Relaxed structures: BaSrRu2O6

Biaxial strain was applied to BaSrRu2O6 in the (100) plane. Positive strain is tensile. The atoms and the rest of the lattice relaxed, so that the only stress is the imposed one.

BaSrRu2O6 (P4/mmm), spin-polarized, unstable to distortion according to a learned potential, relaxed in PBEsol (VASP):
{"group": "P4/mmm", "cell": {"a": 3.954, "c": 7.898}, "sites": [["Ba", "1c", 0.5, 0.5, 0], ["O", "1a", 0, 0, 0], ["O", "1b", 0, 0, 0.5], ["O", "4i", 0, 0.5, 0.2598], ["Ru", "2g", 0, 0, 0.2527], ["Sr", "1d", 0.5, 0.5, 0.5]]}

BaSrRu2O6 (P4/mmm), -0.5% biaxial strain in the (100) plane, spin-polarized, relaxed in PBEsol (VASP):
{"group": "Pmmm", "cell": {"a": 3.934, "b": 3.967, "c": 7.86}, "sites": [["Ba", "1f", 0.5, 0.5, 0], ["O", "1a", 0, 0, 0], ["O", "1c", 0, 0, 0.5], ["O", "2r", 0, 0.5, 0.2604], ["O", "2s", 0.5, 0, 0.2594], ["Ru", "2q", 0, 0, 0.2527], ["Sr", "1h", 0.5, 0.5, 0.5]]}

BaSrRu2O6 (P4/mmm), -1% biaxial strain in the (100) plane, spin-polarized, relaxed in PBEsol (VASP):
{"group": "Pmmm", "cell": {"a": 3.914, "b": 3.985, "c": 7.82}, "sites": [["Ba", "1f", 0.5, 0.5, 0], ["O", "1a", 0, 0, 0], ["O", "1c", 0, 0, 0.5], ["O", "2r", 0, 0.5, 0.2611], ["O", "2s", 0.5, 0, 0.2588], ["Ru", "2q", 0, 0, 0.2526], ["Sr", "1h", 0.5, 0.5, 0.5]]}

BaSrRu2O6 (P4/mmm), -1.5% biaxial strain in the (100) plane, spin-polarized, relaxed in PBEsol (VASP):
{"group": "Pmmm", "cell": {"a": 3.894, "b": 4.008, "c": 7.781}, "sites": [["Ba", "1f", 0.5, 0.5, 0], ["O", "1a", 0, 0, 0], ["O", "1c", 0, 0, 0.5], ["O", "2r", 0, 0.5, 0.2621], ["O", "2s", 0.5, 0, 0.258], ["Ru", "2q", 0, 0, 0.2525], ["Sr", "1h", 0.5, 0.5, 0.5]]}

BaSrRu2O6 (P4/mmm), -1.5% biaxial strain in the (100) plane, other dimensions held, spin-polarized, relaxed in PBEsol (VASP):
{"group": "Pmmm", "cell": {"a": 3.894, "b": 3.954, "c": 7.781}, "sites": [["Ba", "1f", 0.5, 0.5, 0], ["O", "1a", 0, 0, 0], ["O", "1c", 0, 0, 0.5], ["O", "2r", 0, 0.5, 0.2611], ["O", "2s", 0.5, 0, 0.2591], ["Ru", "2q", 0, 0, 0.2525], ["Sr", "1h", 0.5, 0.5, 0.5]]}
